Relaxed structures: NiCu2O4

In NiCu2O4, every Ni atom was replaced by Pd or Pt. Each began in the structure of NiCu2O4, and the atoms and the lattice relaxed within its symmetry.

NiCu2O4 (I41/a), unstable to distortion according to a learned potential, relaxed in PBEsol:
{"group": "I4_1/a", "origin": 2, "cell": {"a": 5.13, "c": 10.074}, "sites": [["Cu", "8c", 0, 0, 0], ["Ni", "4b", 0, 0.25, 0.625], ["O", "16f", 0.1959, 0.454, 0.401]]}

PdCu2O4 (I41/a), held on the lattice of NiCu2O4, relaxed in PBEsol:
{"group": "I4_1/a", "origin": 2, "cell": {"a": 5.129, "c": 10.075}, "sites": [["Cu", "8c", 0, 0, 0], ["O", "16f", 0.1795, 0.0491, 0.8449], ["Pd", "4b", 0, 0.25, 0.625]]}
